Relaxed structures: V3MoCo4Si4

The amount of Ga in V3MoCo4Si4 was varied, by putting it in place of one Si atom (site 2 of 2) in cells of 24 and 12 atoms. In each cell the atoms and the lattice relaxed.

Ga substituting for Si (site 2 of 2) in V3MoCo4Si4 (P-43m), 12.5% Ga, relaxed in PBE (VASP):
{"group": "I-4m2", "cell": {"a": 7.724, "c": 10.921}, "sites": [["Co", "8i", 0, 0.244, 0.3773], ["Co", "8i", 0, 0.2485, 0.8745], ["Ga", "2c", 0, 0.5, 0.25], ["Mo", "4f", 0, 0.5, 0.5003], ["Si", "2d", 0, 0.5, 0.75], ["Si", "4e", 0, 0, 0.2502], ["Si", "8g", 0.25, 0.25, 0.5], ["V", "2a", 0, 0, 0], ["V", "2b", 0, 0, 0.5], ["V", "8h", 0.2496, 0.2504, 0.75]]}

Ga substituting for Si (site 2 of 2) in V3MoCo4Si4 (P-43m), 25% Ga, relaxed in PBE (VASP):
12
Lattice="0 -3.8698 -3.8698 -5.4743 0 0 0 3.8709 -3.8709" pbc="T T T"
Si -4.106 0.001 -5.805
V -1.369 0.001 -5.805
Co -2.772 1.931 -5.762
V -4.106 -1.935 -3.87
Ga -1.369 -1.935 -3.87
Co -5.44 0.044 -3.876
V -4.106 1.936 -3.871
Si -1.369 1.936 -3.871
Co -5.44 3.828 -3.866
Co -2.772 1.941 -1.979
Si -4.106 0 -1.935
Mo -1.369 0 -1.935
